Relaxed structures: Ti2WCr3

In Ti2WCr3, a fraction x of the W atoms was replaced by Mo. Every composition used one cell of 12 atoms with 2 of these sites, and the atoms and the lattice relaxed.

Ti4MoWCr6 (I4/mmm), relaxed in PBEsol (our DFT code):
{"group": "I4/mmm", "cell": {"a": 4.223, "c": 17.985}, "sites": [["Cr", "4d", 0, 0.5, 0.25], ["Cr", "8g", 0, 0.5, 0.0815], ["Mo", "2a", 0, 0, 0], ["Ti", "4e", 0, 0, 0.1674], ["Ti", "4e", 0, 0, 0.3332], ["W", "2b", 0, 0, 0.5]]}

Ti4MoWCr6 (I4/mmm), relaxed in BEEF-vdW (VASP):
{"group": "I4/mmm", "cell": {"a": 4.277, "c": 18.202}, "sites": [["Cr", "4d", 0, 0.5, 0.25], ["Cr", "8g", 0, 0.5, 0.0815], ["Mo", "2a", 0, 0, 0], ["Ti", "4e", 0, 0, 0.1674], ["Ti", "4e", 0, 0, 0.3333], ["W", "2b", 0, 0, 0.5]]}

Ti4MoWCr6 (I4/mmm), relaxed in HSE06 (our DFT code) (doubtful: a missing or small moment may come from starting with too little spin, or none):
{"group": "I4/mmm", "cell": {"a": 4.268, "c": 17.744}, "sites": [["Cr", "4d", 0, 0.5, 0.25], ["Cr", "8g", 0, 0.5, 0.0812], ["Mo", "2a", 0, 0, 0], ["Ti", "4e", 0, 0, 0.1683], ["Ti", "4e", 0, 0, 0.3332], ["W", "2b", 0, 0, 0.5]]}

Ti2MoCr3 (P4/mmm), relaxed in r2SCAN (our DFT code) (doubtful: a missing or small moment may come from starting with too little spin, or none):
{"group": "P4/mmm", "cell": {"a": 3.005, "c": 9.067}, "sites": [["Cr", "1d", 0.5, 0.5, 0.5], ["Cr", "2h", 0.5, 0.5, 0.161], ["Mo", "1a", 0, 0, 0], ["Ti", "2g", 0, 0, 0.3341]]}

Ti2MoCr3 (P4/mmm), relaxed in PBEsol (our DFT code):
{"group": "P4/mmm", "cell": {"a": 2.982, "c": 8.991}, "sites": [["Cr", "1d", 0.5, 0.5, 0.5], ["Cr", "2h", 0.5, 0.5, 0.1624], ["Mo", "1a", 0, 0, 0], ["Ti", "2g", 0, 0, 0.3342]]}

Ti2MoCr3 (P4/mmm), relaxed in BEEF-vdW (VASP):
{"group": "P4/mmm", "cell": {"a": 3.021, "c": 9.104}, "sites": [["Cr", "1d", 0.5, 0.5, 0.5], ["Cr", "2h", 0.5, 0.5, 0.1624], ["Mo", "1a", 0, 0, 0], ["Ti", "2g", 0, 0, 0.3341]]}

Ti2MoCr3 (P4/mmm), relaxed in HSE06 (our DFT code) (doubtful: a missing or small moment may come from starting with too little spin, or none):
{"group": "P4/mmm", "cell": {"a": 3.013, "c": 8.875}, "sites": [["Cr", "1d", 0.5, 0.5, 0.5], ["Cr", "2h", 0.5, 0.5, 0.1614], ["Mo", "1a", 0, 0, 0], ["Ti", "2g", 0, 0, 0.3351]]}
